Relaxed structures: ZnGeCSe

In ZnGeCSe, one Se atom in 7 was replaced by Cl or Br. All runs used one cell of 28 atoms, in which the atoms and the lattice relaxed.

Cl substituting for Se in ZnGeCSe (R3m), 1 in 7, relaxed in PBE (GPAW):
{"group": "R3", "cell": {"a": 9.287, "c": 19.138}, "sites": [["C", "3a", 0, 0, 0.9833], ["C", "9b", 0.0481, 0.8108, 0.6507], ["C", "9b", 0.1432, 0.4279, 0.9823], ["Cl", "3a", 0, 0, 0.48], ["Ge", "3a", 0, 0, 0.3319], ["Ge", "9b", 0.0467, 0.809, 0.0101], ["Ge", "9b", 0.1433, 0.4279, 0.3438], ["Se", "9b", 0.0554, 0.8114, 0.142], ["Se", "9b", 0.143, 0.4252, 0.4758], ["Zn", "3a", 0, 0, 0.8768], ["Zn", "9b", 0.0485, 0.8059, 0.5457], ["Zn", "9b", 0.1478, 0.4262, 0.8756]]}

Br substituting for Se in ZnGeCSe (R3m), 1 in 7, relaxed in PBE (GPAW):
{"group": "R3", "cell": {"a": 9.327, "c": 19.184}, "sites": [["Br", "3a", 0, 0, 0.6677], ["C", "3a", 0, 0, 0.1592], ["C", "9b", 0.0483, 0.2388, 0.8275], ["C", "9b", 0.1437, 0.7149, 0.1584], ["Ge", "3a", 0, 0, 0.8119], ["Ge", "9b", 0.0489, 0.2388, 0.466], ["Ge", "9b", 0.1427, 0.7139, 0.799], ["Se", "9b", 0.0495, 0.2394, 0.3337], ["Se", "9b", 0.1447, 0.7194, 0.6671], ["Zn", "3a", 0, 0, 0.2655], ["Zn", "9b", 0.0524, 0.2408, 0.9339], ["Zn", "9b", 0.1332, 0.717, 0.263]]}
